Relaxed structures: SnSi2

In SnSi2, every Sn atom was replaced by C, Ge or Pb. Each began in the structure of SnSi2, and the atoms and the lattice relaxed within its symmetry.

CSi2 (I4/mmm), unstable to distortion according to a learned potential, relaxed in PBEsol (VASP):
{"group": "I4/mmm", "cell": {"a": 3.307, "c": 8.742}, "sites": [["C", "2a", 0, 0, 0], ["Si", "4e", 0, 0, 0.1997]]}

GeSi2 (I4/mmm), unstable to distortion according to a learned potential, relaxed in PBEsol (VASP):
{"group": "I4/mmm", "cell": {"a": 3.252, "c": 9.009}, "sites": [["Ge", "2a", 0, 0, 0], ["Si", "4e", 0, 0, 0.3139]]}

PbSi2 (I4/mmm), unstable to distortion according to a learned potential, relaxed in PBEsol (VASP):
{"group": "I4/mmm", "cell": {"a": 3.379, "c": 10.763}, "sites": [["Pb", "2a", 0, 0, 0], ["Si", "4e", 0, 0, 0.2851]]}

PbSi2 (I4/mmm), held on the lattice of SnSi2, relaxed in PBEsol (VASP):
{"group": "I4/mmm", "cell": {"a": 3.313, "c": 10.235}, "sites": [["Pb", "2a", 0, 0, 0], ["Si", "4e", 0, 0, 0.2914]]}
